Relaxed structures: CuAsS

In CuAsS, one S atom in 8 was replaced by P, Se or Te. All runs used one cell of 24 atoms, in which the atoms and the lattice relaxed.

P substituting for S in CuAsS (Pnma), 1 in 8, relaxed in r2SCAN:
24
Lattice="-0.0053 3.7738 5.4041 -0.0053 -3.7738 5.4041 11.3345 0 -0.0112" pbc="T T T"
S 7.574 0.964 1.778
As 11.185 0.973 1.882
Cu 3.683 0.946 2.328
Cu 7.643 -0.943 3.031
As 0.134 -0.943 3.499
S 3.749 -0.943 3.62
S 9.414 -0.943 4.462
P 9.41 2.83 4.534
As 5.81 -0.943 4.574
As 5.825 2.83 4.558
Cu 1.961 -0.943 5.042
Cu 1.988 2.83 5.033
Cu 9.353 -2.836 5.744
Cu 9.353 0.949 5.744
As 5.513 -2.836 6.208
As 5.513 0.949 6.208
S 1.895 -2.84 6.317
S 1.895 0.953 6.317
S 7.569 0.923 7.182
As 11.18 0.914 7.286
Cu 3.677 0.941 7.732
Cu 7.701 -0.943 8.488
As 0.114 -0.943 8.976
S 3.748 -0.943 9.02

P substituting for S in CuAsS (Pnma), 1 in 8, relaxed in PBE:
24
Lattice="-0.0022 3.8272 5.4645 -0.0022 -3.8272 5.4645 11.4146 0 -0.0045" pbc="T T T"
S 7.631 0.976 1.812
As 11.262 0.986 1.91
Cu 3.695 0.958 2.375
Cu 7.713 -0.957 3.051
As 0.141 -0.957 3.541
S 3.772 -0.957 3.653
S 9.476 -0.957 4.527
As 5.857 -0.957 4.629
As 5.875 2.87 4.612
P 9.477 2.87 4.597
Cu 1.99 -0.957 5.119
Cu 2.015 2.87 5.101
Cu 9.411 -2.877 5.8
Cu 9.411 0.963 5.8
As 5.55 -2.878 6.281
As 5.55 0.964 6.281
S 1.918 -2.882 6.379
S 1.918 0.968 6.379
S 7.629 0.937 7.277
As 11.259 0.928 7.375
Cu 3.692 0.955 7.84
Cu 7.779 -0.957 8.569
As 0.123 -0.957 9.076
S 3.778 -0.957 9.111

Se substituting for S in CuAsS (Pnma), 1 in 8, relaxed in r2SCAN:
24
Lattice="0.0015 3.7869 5.4327 0.0015 -3.7869 5.4327 11.3908 0 0.0031" pbc="T T T"
S 7.581 0.943 1.78
As 11.267 0.967 1.908
Cu 3.71 0.944 2.345
Cu 7.665 -0.947 3.076
As 0.152 -0.947 3.535
S 3.776 -0.947 3.645
S 9.467 -0.947 4.472
Se 9.461 2.84 4.537
As 5.837 -0.947 4.605
As 5.842 2.84 4.601
Cu 1.983 -0.947 5.062
Cu 2.035 2.84 5.083
Cu 9.412 -2.733 5.881
Cu 9.412 0.84 5.881
As 5.531 -2.843 6.238
As 5.531 0.949 6.238
S 1.928 -2.842 6.358
S 1.928 0.948 6.358
S 7.583 0.95 7.213
As 11.268 0.927 7.341
Cu 3.712 0.949 7.778
Cu 7.604 -0.947 8.457
As 0.247 -0.947 8.957
S 3.792 -0.947 9.071

Se substituting for S in CuAsS (Pnma), 1 in 8, relaxed in PBE:
24
Lattice="0.0017 3.8448 5.4878 0.0017 -3.8448 5.4878 11.4743 0 0.0036" pbc="T T T"
S 7.639 0.956 1.808
As 11.345 0.98 1.929
Cu 3.721 0.958 2.389
Cu 7.736 -0.961 3.09
As 0.158 -0.961 3.571
S 3.799 -0.961 3.673
S 9.532 -0.961 4.529
As 5.892 2.884 4.647
Se 9.53 2.884 4.591
As 5.884 -0.961 4.654
Cu 2.014 -0.961 5.135
Cu 2.066 2.884 5.153
Cu 9.466 -2.775 5.924
Cu 9.466 0.853 5.924
As 5.565 -2.887 6.3
As 5.565 0.965 6.3
S 1.947 -2.886 6.413
S 1.947 0.963 6.413
S 7.641 0.966 7.296
As 11.346 0.942 7.417
Cu 3.723 0.964 7.877
Cu 7.675 -0.961 8.519
As 0.258 -0.961 9.044
S 3.817 -0.961 9.152

Te substituting for S in CuAsS (Pnma), 1 in 8, relaxed in r2SCAN:
24
Lattice="0.0017 3.8187 5.4589 0.0017 -3.8187 5.4589 11.4566 0 0.0035" pbc="T T T"
S 7.582 0.954 1.793
As 11.363 1.004 1.933
Cu 3.727 0.95 2.347
Cu 7.685 -0.955 3.078
As 0.143 -0.955 3.543
S 3.788 -0.955 3.646
S 9.506 -0.955 4.466
As 5.85 -0.955 4.619
As 5.865 2.864 4.607
Te 9.519 2.864 4.619
Cu 1.988 -0.955 5.077
Cu 2.119 2.864 5.144
Cu 9.466 -2.637 5.997
Cu 9.466 0.727 5.997
As 5.542 -2.87 6.244
As 5.542 0.96 6.244
S 1.947 -2.866 6.368
S 1.947 0.957 6.368
S 7.583 0.955 7.252
As 11.365 0.906 7.392
Cu 3.728 0.959 7.806
Cu 7.581 -0.955 8.448
As 0.394 -0.955 8.973
S 3.825 -0.955 9.094

Te substituting for S in CuAsS (Pnma), 1 in 8, relaxed in PBE:
24
Lattice="0.0032 3.875 5.5138 0.0032 -3.875 5.5138 11.541 0 0.0068" pbc="T T T"
S 7.64 0.964 1.823
As 11.442 1.016 1.957
Cu 3.738 0.964 2.391
Cu 7.756 -0.969 3.097
As 0.147 -0.969 3.582
S 3.811 -0.969 3.675
S 9.57 -0.969 4.529
As 5.894 -0.969 4.669
As 5.918 2.906 4.654
Te 9.594 2.906 4.669
Cu 2.018 -0.969 5.15
Cu 2.152 2.906 5.213
Cu 9.522 -2.68 6.046
Cu 9.522 0.743 6.046
As 5.578 -2.914 6.307
As 5.578 0.977 6.307
S 1.968 -2.909 6.423
S 1.968 0.972 6.423
S 7.643 0.973 7.337
As 11.446 0.921 7.471
Cu 3.741 0.973 7.905
Cu 7.656 -0.969 8.507
As 0.411 -0.969 9.056
S 3.854 -0.969 9.175
